Crystal record: LiPtNiGa (F-43m)

LiPtNiGa was modelled from MgIrNiGa (F-43m) by replacing Mg by Li, then replacing Ir by Ru, then replacing Ru by Pt.

The geometry is from PBEsol (GPAW, 600 eV cutoff) under symmetry constraints. Values from the hybrid HSE06 (VASP), the machine-learned potential PET-OMat-S and LDA (VASP) follow a separate relaxation.

Computing times, on virtual CPUs of a shared AMD EPYC server
Method | k-points | One run
PBEsol (GPAW) | 10×10×10 | 30 s on 2 CPUs
LDA (VASP) | 10×10×10 | not given
r2SCAN (GPAW) | 10×10×10 | 88 s on 2 CPUs
TM (VASP) | 10×10×10 | not given
HSE06 (VASP) | 8×8×8 | not given
RPA@r2SCAN (VASP) | n/a | not given
PET-OMat-S | n/a | under 1 s on 1 CPU
PBEsol+DMFT (w2dynamics) | 18×18×18 | not given
One run is the wall time to compute the 4-atom cell from scratch, at fixed geometry with those k-points, plus any analysis of its bands, orbitals and charges, which differs between methods. HSE06 (VASP) takes its exact exchange from every second k-point along each axis. The RPA's time for a cell covers about twenty starts of its program, on the primitive cell and several k-meshes, which count as one run. DMFT's k-points and times are for primitive cells, which can have fewer atoms, and one run covers its bands and all the iterations of its loop.

A machine-learned potential finds that this structure, once disturbed, distorts and gains at least 12 meV per atom. PBEsol: This metal's shear constants change too much with the k-mesh or smearing to give. The properties listed below are for a state with no moment on Ni. The Fermi velocity is from interpolated bands, which at times puts it 10 to 20% too low. HSE06 tends to make a metal's bands too wide and its moments too large, so a GGA is often nearer to measurement. The density of states is a broadened average over interpolated bands, and can be 20% or more from the value at the Fermi level itself.

The crystal is cubic (F-43m). Its primitive cell in POSCAR format:
LiPtNiGa
1.0
0 2.9202 2.9202
2.9202 0 2.9202
2.9202 2.9202 0
Li Ni Ga Pt
1 1 1 1
Direct
0 0 0
0.75 0.75 0.75
0.5 0.5 0.5
0.25 0.25 0.25

At 0 K, PET-OMat-S finds it unstable against strain. The RPA's numerical error is about 5 meV per atom in a crystal with a clear gap and 15 in one without, or at times three times that, so it doesn't resolve smaller differences. Its formation energies count from magnetic elements whose own energies can be 0.1 to 0.2 eV per atom off. In RPA@r2SCAN (VASP), at the PBEsol geometry and so with some strain energy, this crystal's formation energy from the elements is −0.570 eV/atom.

Property | PBEsol | HSE06 | PET-OMat-S | LDA
Formation energy (eV/atom) | −0.528 | −0.645 | −0.553 | −0.583
Volume per atom (Å³) | 12.45 | 12.49 | 12.79 | 11.99
Density of states at E_F (states/eV per atom) | 0.45 | 0.32 | n/a | 0.43
Highest phonon at Γ (cm⁻¹) | 465 | n/a | 441 | 466
Mean Fermi velocity (10⁵ m/s) | 5.3 | 8.7 | n/a | 5.5

It has no band gap in PBEsol, and the states at the Fermi level are mainly Ni d and Pt d. It has none in HSE06 either. Dynamical mean-field theory (PBEsol+DMFT in w2dynamics; U = 8.5 eV and J = 0.93 eV on Ni d) describes the paramagnet at 600 K. Such results depend on U and J. The paramagnet is a Fermi liquid. It has a mass enhancement of 1.3 and no large unscreened d moment.